Relaxed structures: Cd2HgSe2Te

In Cd2HgSe2Te, one Se atom in 12 (next to 2 Cd and 2 Hg) was replaced by P, Cl or Sb. All runs used one cell of 36 atoms, in which the atoms and the lattice relaxed.

Cd2HgSe2Te (Cm), relaxed in r2SCAN:
{"group": "Cm", "cell": {"a": 14.739, "b": 4.456, "c": 6.267, "beta": 115.11}, "sites": [["Cd", "2a", 0.1657, 0.5, 0.6431], ["Cd", "2a", 0.3409, 0, 0.3545], ["Hg", "2a", 0.4942, 0.5, 0.002], ["Se", "2a", 0.3338, 0.5, 0.5823], ["Se", "2a", 0.4974, 0, 0.2492], ["Te", "2a", 0.1678, 0, 0.919]]}

P substituting for Se (next to 2 Cd and 2 Hg) in Cd2HgSe2Te (Cm), 1 in 12, relaxed in r2SCAN:
36
Lattice="-7.3499 6.6359 0.0057 -7.3499 -6.6359 0.0057 -5.3541 0 11.3593" pbc="T T T"
Se -10.027 -2.215 0.478
Se -2.67 0 0.489
Se -10.027 2.215 0.478
Cd -10.525 -4.421 1.894
Cd -10.528 0 1.914
Cd -10.525 4.421 1.894
Te -5.972 -2.21 2.394
Te -13.343 0 2.397
Te -5.972 2.21 2.394
Cd -6.782 -4.422 3.96
Cd -6.811 0 3.97
Cd -6.782 4.422 3.96
P -9.316 0 4.12
Se -9.402 -4.387 4.288
Se -9.402 4.387 4.288
Hg -10.072 -1.923 5.435
Hg -10.072 1.923 5.435
Hg -2.705 0 5.584
Se -12.673 -2.225 6.188
Se -5.332 0 6.183
Se -12.673 2.225 6.188
Cd -13.238 0 7.543
Cd -13.282 -4.429 7.564
Cd -13.282 4.429 7.564
Te -8.728 -2.22 7.989
Te -8.728 2.22 7.989
Te -16.029 0 8.062
Cd -9.452 -4.405 9.592
Cd -9.403 0 9.574
Cd -9.452 4.405 9.592
Se -12.077 -4.42 9.936
Se -12.046 0 9.927
Se -12.077 4.42 9.936
Hg -12.743 -2.195 11.332
Hg -5.393 0 11.313
Hg -12.743 2.195 11.332

P substituting for Se (next to 2 Cd and 2 Hg) in Cd2HgSe2Te (Cm), 1 in 12, relaxed in PBEsol:
36
Lattice="-7.2824 6.5718 0.0059 -7.2824 -6.5718 0.0059 -5.3054 0 11.2593" pbc="T T T"
Se -9.933 -2.19 0.479
Se -2.647 0 0.486
Se -9.933 2.19 0.479
Cd -10.436 -4.376 1.879
Cd -10.434 0 1.909
Cd -10.436 4.376 1.879
Te -5.92 -2.186 2.372
Te -13.22 0 2.372
Te -5.92 2.186 2.372
Cd -6.713 -4.38 3.92
Cd -6.757 0 3.929
Cd -6.713 4.38 3.92
P -9.237 0 4.097
Se -9.314 -4.345 4.252
Se -9.314 4.345 4.252
Hg -9.968 -1.933 5.395
Hg -9.968 1.933 5.395
Hg -2.688 0 5.542
Se -12.551 -2.203 6.13
Se -5.288 0 6.124
Se -12.551 2.203 6.13
Cd -13.164 -4.384 7.496
Cd -13.117 0 7.474
Cd -13.164 4.384 7.496
Te -8.649 -2.199 7.921
Te -8.649 2.199 7.921
Te -15.878 0 7.991
Cd -9.361 -4.365 9.509
Cd -9.319 0 9.491
Cd -9.361 4.365 9.509
Se -11.965 -4.379 9.847
Se -11.937 0 9.839
Se -11.965 4.379 9.847
Hg -12.629 -2.178 11.225
Hg -5.349 0 11.209
Hg -12.629 2.178 11.225

P substituting for Se (next to 2 Cd and 2 Hg) in Cd2HgSe2Te (Cm), 1 in 12, relaxed in HSE06:
36
Lattice="-7.359 6.6297 0.0178 -7.359 -6.6297 0.0178 -5.3795 0 11.3966" pbc="T T T"
Se -10.031 -2.209 0.501
Se -2.667 0 0.496
Se -10.031 2.209 0.501
Cd -10.553 -4.415 1.918
Cd -10.553 4.415 1.918
Cd -10.542 0 1.955
Te -5.993 -2.208 2.398
Te -13.367 0 2.412
Te -5.993 2.208 2.398
Cd -6.79 -4.42 3.971
Cd -6.846 0 3.971
Cd -6.79 4.42 3.971
P -9.356 0 4.184
Se -9.418 -4.389 4.313
Se -9.418 4.389 4.313
Hg -10.078 -1.953 5.494
Hg -10.078 1.953 5.494
Hg -2.735 0 5.599
Se -12.693 -2.219 6.218
Se -5.354 0 6.192
Se -12.693 2.219 6.218
Cd -13.302 -4.423 7.599
Cd -13.272 0 7.584
Cd -13.302 4.423 7.599
Te -8.741 -2.219 8.036
Te -8.741 2.219 8.036
Te -16.068 0 8.095
Cd -9.473 -4.41 9.635
Cd -9.437 0 9.62
Cd -9.473 4.41 9.635
Se -12.106 -4.419 9.982
Se -12.084 0 9.975
Se -12.106 4.419 9.982
Hg -5.425 0 11.341
Hg -12.781 -2.199 11.368
Hg -12.781 2.199 11.368

Cl substituting for Se (next to 2 Cd and 2 Hg) in Cd2HgSe2Te (Cm), 1 in 12, relaxed in r2SCAN:
36
Lattice="-7.3807 6.7757 0.0303 -7.3807 -6.7757 0.0303 -5.4146 0 11.3809" pbc="T T T"
Se -2.684 0 0.511
Se -10.066 -2.262 0.576
Se -10.066 2.262 0.576
Cd -3.32 -2.246 1.83
Cd -3.32 2.246 1.83
Cd -10.642 0 1.86
Te -6.096 -2.262 2.379
Te -13.405 0 2.445
Te -6.096 2.262 2.379
Cd -14.128 -2.264 3.933
Cd -6.736 0 3.878
Cd -14.128 2.264 3.933
Se -9.407 -4.585 4.219
Cl -9.355 0 4.175
Se -9.407 4.585 4.219
Hg -2.768 0 5.624
Hg -10.219 -2.73 5.874
Hg -10.219 2.73 5.874
Se -12.788 -2.257 6.238
Se -5.41 0 6.179
Se -12.788 2.257 6.238
Cd -13.301 -4.529 7.579
Cd -13.288 0 7.611
Cd -13.301 4.529 7.579
Te -8.701 -2.242 8.138
Te -16.091 0 8.116
Te -8.701 2.242 8.138
Cd -16.85 -2.242 9.676
Cd -9.549 0 9.661
Cd -16.85 2.242 9.676
Se -12.11 -4.536 9.944
Se -12.11 4.536 9.944
Se -12.159 0 9.989
Hg -12.862 -2.299 11.212
Hg -5.448 0 11.237
Hg -12.862 2.299 11.212

Cl substituting for Se (next to 2 Cd and 2 Hg) in Cd2HgSe2Te (Cm), 1 in 12, relaxed in PBEsol:
36
Lattice="-7.3135 6.7025 0.032 -7.3135 -6.7025 0.032 -5.3682 0 11.2881" pbc="T T T"
Se -2.651 0 0.498
Se -9.969 -2.238 0.566
Se -9.969 2.238 0.566
Cd -3.286 -2.22 1.813
Cd -10.545 0 1.85
Cd -3.286 2.22 1.813
Te -6.036 -2.238 2.362
Te -13.285 0 2.423
Te -6.036 2.238 2.362
Cd -14.001 -2.238 3.907
Cd -6.684 0 3.853
Cd -14.001 2.238 3.907
Se -9.321 -4.533 4.185
Cl -9.279 0 4.156
Se -9.321 4.533 4.185
Hg -2.749 0 5.565
Hg -10.124 -2.673 5.814
Hg -10.124 2.673 5.814
Se -5.362 0 6.13
Se -12.675 -2.226 6.191
Se -12.675 2.226 6.191
Cd -13.18 -4.477 7.52
Cd -13.18 4.477 7.52
Cd -13.184 0 7.561
Te -15.957 0 8.049
Te -8.619 -2.219 8.073
Te -8.619 2.219 8.073
Cd -16.703 -2.218 9.593
Cd -9.463 0 9.573
Cd -16.703 2.218 9.593
Se -12.007 -4.484 9.872
Se -12.053 0 9.917
Se -12.007 4.484 9.872
Hg -12.744 -2.27 11.144
Hg -12.744 2.27 11.144
Hg -5.397 0 11.152

Cl substituting for Se (next to 2 Cd and 2 Hg) in Cd2HgSe2Te (Cm), 1 in 12, relaxed in HSE06:
36
Lattice="-7.4132 6.7393 0.0098 -7.4132 -6.7393 0.0098 -5.4064 0 11.4503" pbc="T T T"
Se -10.087 -2.25 0.511
Se -2.666 0 0.487
Se -10.087 2.25 0.511
Cd -10.662 0 1.822
Cd -10.695 -4.5 1.85
Cd -10.695 4.5 1.85
Te -6.073 -2.26 2.363
Te -13.436 0 2.406
Te -6.073 2.26 2.363
Cd -14.185 -2.249 3.937
Cd -6.714 0 3.883
Cd -14.185 2.249 3.937
Cl -9.345 0 4.1
Se -9.442 -4.546 4.227
Se -9.442 4.546 4.227
Hg -2.767 0 5.639
Hg -10.276 -2.715 5.893
Hg -10.276 2.715 5.893
Se -12.841 -2.247 6.244
Se -5.417 0 6.202
Se -12.841 2.247 6.244
Cd -13.375 -4.51 7.618
Cd -13.375 4.51 7.618
Cd -13.363 0 7.654
Te -16.179 0 8.113
Te -8.756 -2.229 8.156
Te -8.756 2.229 8.156
Cd -16.914 -2.229 9.7
Cd -9.563 0 9.721
Cd -16.914 2.229 9.7
Se -12.16 -4.505 9.99
Se -12.195 0 10.03
Se -12.16 4.505 9.99
Hg -12.867 -2.279 11.334
Hg -12.867 2.279 11.334
Hg -5.423 0 11.36

Sb substituting for Se (next to 2 Cd and 2 Hg) in Cd2HgSe2Te (Cm), 1 in 12, relaxed in r2SCAN:
36
Lattice="-7.4135 6.7026 -0.0019 -7.4135 -6.7026 -0.0019 -5.3887 0 11.3463" pbc="T T T"
Se -10.095 -2.253 0.431
Se -10.095 2.253 0.431
Se -2.695 0 0.485
Cd -10.754 0 1.721
Cd -10.591 -4.459 1.861
Cd -10.591 4.459 1.861
Te -5.973 -2.269 2.358
Te -13.509 0 2.374
Te -5.973 2.269 2.358
Cd -6.833 -4.454 3.937
Cd -6.586 0 3.926
Cd -6.833 4.454 3.937
Sb -9.339 0 4.108
Se -9.466 -4.47 4.259
Se -9.466 4.47 4.259
Hg -10.255 -2.122 5.498
Hg -10.255 2.122 5.498
Hg -2.661 0 5.605
Se -12.855 -2.268 6.207
Se -5.295 0 6.233
Se -12.855 2.268 6.207
Cd -13.356 0 7.541
Cd -13.417 -4.497 7.575
Cd -13.417 4.497 7.575
Te -8.801 -2.232 8.013
Te -8.801 2.232 8.013
Te -16.147 0 8.077
Cd -9.543 -4.446 9.557
Cd -9.492 0 9.573
Cd -9.543 4.446 9.557
Se -12.172 -4.464 9.93
Se -12.138 0 9.91
Se -12.172 4.464 9.93
Hg -12.833 -2.204 11.303
Hg -5.457 0 11.272
Hg -12.833 2.204 11.303

Sb substituting for Se (next to 2 Cd and 2 Hg) in Cd2HgSe2Te (Cm), 1 in 12, relaxed in PBEsol:
36
Lattice="-7.3587 6.6389 -0.0008 -7.3587 -6.6389 -0.0008 -5.3505 0 11.2364" pbc="T T T"
Se -10.017 -2.225 0.439
Se -10.017 2.225 0.439
Se -2.671 0 0.481
Cd -10.688 0 1.724
Cd -10.53 -4.415 1.842
Cd -10.53 4.415 1.842
Te -5.939 -2.245 2.335
Te -5.939 2.245 2.335
Te -13.416 0 2.35
Cd -6.775 -4.411 3.897
Cd -6.552 0 3.885
Cd -6.775 4.411 3.897
Sb -9.28 0 4.097
Se -9.392 -4.438 4.215
Se -9.392 4.438 4.215
Hg -10.159 -2.157 5.452
Hg -10.159 2.157 5.452
Hg -2.659 0 5.563
Se -12.745 -2.244 6.141
Se -12.745 2.244 6.141
Se -5.264 0 6.171
Cd -13.324 -4.447 7.495
Cd -13.256 0 7.463
Cd -13.324 4.447 7.495
Te -8.736 -2.211 7.939
Te -8.736 2.211 7.939
Te -16.022 0 8.002
Cd -9.469 -4.41 9.473
Cd -9.426 0 9.485
Cd -9.469 4.41 9.473
Se -12.08 -4.422 9.83
Se -12.05 0 9.814
Se -12.08 4.422 9.83
Hg -5.419 0 11.148
Hg -12.74 -2.189 11.179
Hg -12.74 2.189 11.179

Sb substituting for Se (next to 2 Cd and 2 Hg) in Cd2HgSe2Te (Cm), 1 in 12, relaxed in HSE06:
36
Lattice="-7.4308 6.6982 0.0124 -7.4308 -6.6982 0.0124 -5.4231 0 11.3705" pbc="T T T"
Se -10.102 -2.246 0.463
Se -2.694 0 0.485
Se -10.102 2.246 0.463
Cd -10.784 0 1.755
Cd -10.635 -4.458 1.883
Cd -10.635 4.458 1.883
Te -6 -2.268 2.36
Te -13.543 0 2.398
Te -6 2.268 2.36
Cd -6.851 -4.45 3.946
Cd -6.644 0 3.913
Cd -6.851 4.45 3.946
Sb -9.394 0 4.196
Se -9.492 -4.477 4.282
Se -9.492 4.477 4.282
Hg -10.282 -2.174 5.553
Hg -2.708 0 5.622
Hg -10.282 2.174 5.553
Se -12.888 -2.265 6.232
Se -5.334 0 6.224
Se -12.888 2.265 6.232
Cd -13.451 -4.494 7.601
Cd -13.407 0 7.574
Cd -13.451 4.494 7.601
Te -8.825 -2.233 8.047
Te -8.825 2.233 8.047
Te -16.202 0 8.106
Cd -9.575 -4.453 9.595
Cd -9.544 0 9.602
Cd -9.575 4.453 9.595
Se -12.192 0 9.948
Se -12.213 -4.467 9.964
Se -12.213 4.467 9.964
Hg -12.879 -2.213 11.324
Hg -5.495 0 11.293
Hg -12.879 2.213 11.324
